Relaxed structures: YAuO2

In strained YAuO2, one O atom in 16 was replaced by H, N or F. All runs used one cell of 32 atoms, in which the atoms and the lattice normal to the strained plane relaxed.

YAuO2 (P63/mmc), under -1.5% of biaxial strain in the (0001) plane, relaxed in PBE (VASP):
{"group": "P6_3/mmc", "cell": {"a": 3.528, "c": 12.236}, "sites": [["Au", "2c", "1/3", "2/3", 0.25], ["O", "4f", "1/3", "2/3", 0.0834], ["Y", "2a", 0, 0, 0]]}

H substituting for O in YAuO2 (P63/mmc), under -1.5% of biaxial strain in the (0001) plane, 1 in 16, spin-polarized, relaxed in PBE (VASP):
{"group": "P3m1", "cell": {"a": 7.056, "c": 12.076}, "sites": [["Au", "1a", 0, 0, 0.2302], ["Au", "1c", "2/3", "1/3", 0.7487], ["Au", "3d", 0.014, 0.507, 0.2495], ["Au", "3d", 0.1588, 0.3176, 0.753], ["H", "1a", 0, 0, 0.094], ["O", "1a", 0, 0, 0.4056], ["O", "1c", "2/3", "1/3", 0.5786], ["O", "1c", "2/3", "1/3", 0.9212], ["O", "3d", 0.0144, 0.5072, 0.0808], ["O", "3d", 0.0148, 0.5074, 0.4177], ["O", "3d", 0.1557, 0.3114, 0.9225], ["O", "3d", 0.1595, 0.319, 0.5844], ["Y", "1b", "1/3", "2/3", 0.5206], ["Y", "1b", "1/3", "2/3", 0.9803], ["Y", "3d", 0.3318, 0.1659, 0.4912], ["Y", "3d", 0.3418, 0.1709, 0.0079]]}

N substituting for O in YAuO2 (P63/mmc), under -1.5% of biaxial strain in the (0001) plane, 1 in 16, spin-polarized, relaxed in PBE (VASP):
{"group": "P3m1", "cell": {"a": 7.056, "c": 12.25}, "sites": [["Au", "1a", 0, 0, 0.2484], ["Au", "1c", "2/3", "1/3", 0.7491], ["Au", "3d", 0.1674, 0.3349, 0.7499], ["Au", "3d", 0.5005, 0.001, 0.25], ["N", "1a", 0, 0, 0.0905], ["O", "1a", 0, 0, 0.4163], ["O", "1c", "2/3", "1/3", 0.5831], ["O", "1c", "2/3", "1/3", 0.9146], ["O", "3d", 0.1669, 0.3337, 0.5832], ["O", "3d", 0.1681, 0.3362, 0.916], ["O", "3d", 0.5002, 0.0005, 0.4165], ["O", "3d", 0.5012, 0.0025, 0.0837], ["Y", "1b", "1/3", "2/3", 0.0045], ["Y", "1b", "1/3", "2/3", 0.4989], ["Y", "3d", 0.3328, 0.1664, 0.9987], ["Y", "3d", 0.3332, 0.1666, 0.5002]]}

F substituting for O in YAuO2 (P63/mmc), under -1.5% of biaxial strain in the (0001) plane, 1 in 16, spin-polarized, relaxed in PBE (VASP):
{"group": "P3m1", "cell": {"a": 7.056, "c": 12.365}, "sites": [["Au", "1a", 0, 0, 0.2629], ["Au", "1c", "2/3", "1/3", 0.7464], ["Au", "3d", 0.1738, 0.3477, 0.752], ["Au", "3d", 0.5066, 0.0131, 0.2492], ["F", "1a", 0, 0, 0.0568], ["O", "1a", 0, 0, 0.4385], ["O", "1c", "2/3", "1/3", 0.5851], ["O", "1c", "2/3", "1/3", 0.9098], ["O", "3d", 0.1733, 0.3467, 0.587], ["O", "3d", 0.1739, 0.3477, 0.9185], ["O", "3d", 0.5034, 0.0068, 0.4158], ["O", "3d", 0.5081, 0.0162, 0.0817], ["Y", "1b", "1/3", "2/3", 0.0198], ["Y", "1b", "1/3", "2/3", 0.4902], ["Y", "3d", 0.3325, 0.1662, 0.5053], ["Y", "3d", 0.3417, 0.1708, 0.9873]]}
